Relaxed structures: Y2C

In Y2C, every Y atom was replaced by Sc, Ti or La. Each began in the structure of Y2C, and the atoms and the lattice relaxed within its symmetry.

Sc2C (R-3m), relaxed in PBEsol (our DFT code):
{"group": "R-3m", "cell": {"a": 3.299, "c": 16.479}, "sites": [["C", "3a", 0, 0, 0], ["Sc", "6c", 0, 0, 0.2592]]}

Sc2C (R-3m), relaxed in PBE (VASP):
{"group": "R-3m", "cell": {"a": 3.336, "c": 16.62}, "sites": [["C", "3a", 0, 0, 0], ["Sc", "6c", 0, 0, 0.2592]]}

Ti2C (R-3m), relaxed in PBEsol (our DFT code):
{"group": "R-3m", "cell": {"a": 3.053, "c": 14.315}, "sites": [["C", "3a", 0, 0, 0], ["Ti", "6c", 0, 0, 0.2542]]}

La2C (R-3m), relaxed in PBEsol (our DFT code):
{"group": "R-3m", "cell": {"a": 3.662, "c": 20.605}, "sites": [["C", "3a", 0, 0, 0], ["La", "6c", 0, 0, 0.2635]]}

La2C (R-3m), relaxed in PBE (VASP):
{"group": "R-3m", "cell": {"a": 3.731, "c": 20.868}, "sites": [["C", "3a", 0, 0, 0], ["La", "6c", 0, 0, 0.264]]}

La2C (R-3m), relaxed in r2SCAN (our DFT code):
{"group": "R-3m", "cell": {"a": 3.739, "c": 20.996}, "sites": [["C", "3a", 0, 0, 0], ["La", "6c", 0, 0, 0.2643]]}

Sc2C (R-3m), held on the lattice of Y2C, relaxed in PBEsol (our DFT code):
{"group": "R-3m", "cell": {"a": 3.562, "c": 18.266}, "sites": [["C", "3a", 0, 0, 0], ["Sc", "6c", 0, 0, 0.2697]]}

Sc2C (R-3m), held on the lattice of Y2C, relaxed in PBE (VASP):
{"group": "R-3m", "cell": {"a": 3.606, "c": 18.404}, "sites": [["C", "3a", 0, 0, 0], ["Sc", "6c", 0, 0, 0.2696]]}
